Relaxed structures: ScNi2Ag

The amount of Lu in ScNi2Ag was varied, by putting it in place of one Sc atom in cells of 32 and 16 atoms. In each cell the atoms and the lattice relaxed.

ScNi2Ag (P4/mmm), relaxed in PBEsol:
{"group": "P4/mmm", "cell": {"a": 3.945, "c": 3.553}, "sites": [["Ag", "1c", 0.5, 0.5, 0], ["Ni", "2e", 0, 0.5, 0.5], ["Sc", "1a", 0, 0, 0]]}

ScNi2Ag (P4/mmm), relaxed in r2SCAN+rVV10:
{"group": "P4/mmm", "cell": {"a": 3.954, "c": 3.566}, "sites": [["Ag", "1c", 0.5, 0.5, 0], ["Ni", "2e", 0, 0.5, 0.5], ["Sc", "1a", 0, 0, 0]]}

ScNi2Ag (P4/mmm), relaxed in HSE06:
{"group": "P4/mmm", "cell": {"a": 3.994, "c": 3.565}, "sites": [["Ag", "1c", 0.5, 0.5, 0], ["Ni", "2e", 0, 0.5, 0.5], ["Sc", "1a", 0, 0, 0]]}

Lu substituting for Sc in ScNi2Ag (P4/mmm), 12.5% Lu, relaxed in r2SCAN:
{"group": "I4/mmm", "cell": {"a": 7.967, "c": 14.354}, "sites": [["Ag", "8f", 0.25, 0.25, 0.25], ["Ag", "8h", 0.2479, 0.2479, 0.5], ["Lu", "2a", 0, 0, 0], ["Ni", "16n", 0, 0.2495, 0.3746], ["Ni", "16n", 0, 0.2552, 0.1262], ["Sc", "2b", 0, 0, 0.5], ["Sc", "4c", 0, 0.5, 0], ["Sc", "4d", 0, 0.5, 0.25], ["Sc", "4e", 0, 0, 0.2496]]}

Lu substituting for Sc in ScNi2Ag (P4/mmm), 12.5% Lu, relaxed in PBEsol:
{"group": "I4/mmm", "cell": {"a": 7.912, "c": 14.258}, "sites": [["Ag", "8f", 0.25, 0.25, 0.25], ["Ag", "8h", 0.2478, 0.2478, 0.5], ["Lu", "2a", 0, 0, 0], ["Ni", "16n", 0, 0.2494, 0.3746], ["Ni", "16n", 0, 0.2553, 0.1262], ["Sc", "2b", 0, 0, 0.5], ["Sc", "4c", 0, 0.5, 0], ["Sc", "4d", 0, 0.5, 0.25], ["Sc", "4e", 0, 0, 0.2495]]}

Lu substituting for Sc in ScNi2Ag (P4/mmm), 12.5% Lu, relaxed in r2SCAN+rVV10:
{"group": "I4/mmm", "cell": {"a": 7.93, "c": 14.303}, "sites": [["Ag", "8f", 0.25, 0.25, 0.25], ["Ag", "8h", 0.2479, 0.2479, 0.5], ["Lu", "2a", 0, 0, 0], ["Ni", "16n", 0, 0.2495, 0.3746], ["Ni", "16n", 0, 0.255, 0.1262], ["Sc", "2b", 0, 0, 0.5], ["Sc", "4c", 0, 0.5, 0], ["Sc", "4d", 0, 0.5, 0.25], ["Sc", "4e", 0, 0, 0.2496]]}

Lu substituting for Sc in ScNi2Ag (P4/mmm), 12.5% Lu, relaxed in HSE06:
{"group": "I4/mmm", "cell": {"a": 8.018, "c": 14.292}, "sites": [["Ag", "8f", 0.25, 0.25, 0.25], ["Ag", "8h", 0.2478, 0.2478, 0.5], ["Lu", "2a", 0, 0, 0], ["Ni", "16n", 0, 0.2494, 0.3746], ["Ni", "16n", 0, 0.2558, 0.1264], ["Sc", "2b", 0, 0, 0.5], ["Sc", "4c", 0, 0.5, 0], ["Sc", "4d", 0, 0.5, 0.25], ["Sc", "4e", 0, 0, 0.25]]}

Lu substituting for Sc in ScNi2Ag (P4/mmm), 25% Lu, relaxed in r2SCAN:
{"group": "I4/mmm", "cell": {"a": 7.999, "c": 7.182}, "sites": [["Ag", "8h", 0.2485, 0.2485, 0.5], ["Lu", "2a", 0, 0, 0], ["Ni", "16n", 0, 0.2546, 0.2525], ["Sc", "2b", 0, 0, 0.5], ["Sc", "4c", 0, 0.5, 0]]}

Lu substituting for Sc in ScNi2Ag (P4/mmm), 25% Lu, relaxed in PBEsol:
{"group": "I4/mmm", "cell": {"a": 7.941, "c": 7.139}, "sites": [["Ag", "8h", 0.2484, 0.2484, 0.5], ["Lu", "2a", 0, 0, 0], ["Ni", "16n", 0, 0.2547, 0.2524], ["Sc", "2b", 0, 0, 0.5], ["Sc", "4c", 0, 0.5, 0]]}

Lu substituting for Sc in ScNi2Ag (P4/mmm), 25% Lu, relaxed in r2SCAN+rVV10:
{"group": "I4/mmm", "cell": {"a": 7.96, "c": 7.157}, "sites": [["Ag", "8h", 0.2485, 0.2485, 0.5], ["Lu", "2a", 0, 0, 0], ["Ni", "16n", 0, 0.2544, 0.2524], ["Sc", "2b", 0, 0, 0.5], ["Sc", "4c", 0, 0.5, 0]]}

Lu substituting for Sc in ScNi2Ag (P4/mmm), 25% Lu, relaxed in HSE06:
{"group": "I4/mmm", "cell": {"a": 8.075, "c": 7.12}, "sites": [["Ag", "8h", 0.2486, 0.2486, 0.5], ["Lu", "2a", 0, 0, 0], ["Ni", "16n", 0, 0.2553, 0.253], ["Sc", "2b", 0, 0, 0.5], ["Sc", "4c", 0, 0.5, 0]]}
